Crystal record: Pt2Fe5Pd (I4/mmm)

This crystal was modelled from PtNi3 (Pm-3m) by replacing Ni by Pd, then replacing 83.3% of the Pd by Fe in an ordered pattern.

r2SCAN: meta-GGA DFT (our DFT code), gave the structure
HSE06: hybrid DFT (our DFT code), relaxed for itself
PBEsol: plane-wave DFT (our DFT code), relaxed for itself

Computing times, on virtual CPUs of a shared AMD EPYC server
Method | k-points | One run
r2SCAN (our DFT code) | 9×9×9 | 1.9 min on 1 CPU
PBEsol (our DFT code) | 9×9×9 | 64 s on 1 CPU
TPSS (VASP) | 9×9×9 | not given
mBEEF (VASP) | 9×9×9 | not given
HSE06 (our DFT code) | 7×7×7 | 71 s on 12 CPUs
PBEsol+DMFT (w2dynamics) | 10×10×10 | not given
One run is the wall time to compute the 8-atom cell from scratch, at fixed geometry with those k-points, plus any analysis of its bands, orbitals and charges, which differs between methods. DMFT's k-points and times are for primitive cells, which can have fewer atoms, and one run covers its bands and all the iterations of its loop.

r2SCAN tends to overstate a metal's moments. HSE06 tends to make a metal's bands too wide and its moments too large, so a GGA is often nearer to measurement. The density of states is a broadened average over interpolated bands, and can be 20% or more from the value at the Fermi level itself. Bulk Pt2Fe5Pd was computed with parallel spins. At its relaxed geometry under PBEsol, the lower of two antiparallel starts ends about 55 meV per magnetic atom higher, and no other order was tried.

Property | r2SCAN | HSE06 | PBEsol
Formation energy (eV/atom) | −0.182 | −0.386 | −0.066
Spin moment per atom (μB) | 2.06 | 2.19 | 1.84
Volume per atom (Å³) | 13.50 | 14.08 | 12.89
Bulk modulus (GPa) | n/a | n/a | 197
Density of states within 0.4 eV of E_F (states/eV per atom) | 0.74 | 0.28 | 0.97

It has no band gap in r2SCAN, and the states at the Fermi level are mainly Fe d. It has none in HSE06 either. The force field EAM has no result, as it relaxes the crystal to another structure. Dynamical mean-field theory (PBEsol+DMFT in w2dynamics; U = 6.6 eV and J = 0.82 eV on Fe d; U = 5.1 eV and J = 0.7 eV on Pd d) describes the paramagnet at 600 K. Such results depend on U and J. The paramagnet is a bad metal, in which d electrons of Fe scatter too strongly to form quasiparticles, so it has no mass enhancement. It has unscreened d moments of up to 2.6 μB.

At 0 K, r2SCAN finds no imaginary vibration at the zone centre. Its r2SCAN energy of mixing from PtPd3 and PtFe3 in the Pm-3m structure is −49 meV/atom.

The crystal is tetragonal (I4/mmm). Its primitive cell in extended XYZ format, in Å:
8
Lattice="-3.8112 0 3.7165 0 -3.8112 3.7165 3.8112 0 3.7165" pbc="T T T"
Fe 0 -1.906 1.858
Fe 0 -1.906 5.575
Fe -1.906 0 1.858
Fe 1.906 0 1.858
Fe 1.906 -1.906 3.717
Pd -1.906 -1.906 3.717
Pt 0 0 0
Pt 0 0 3.717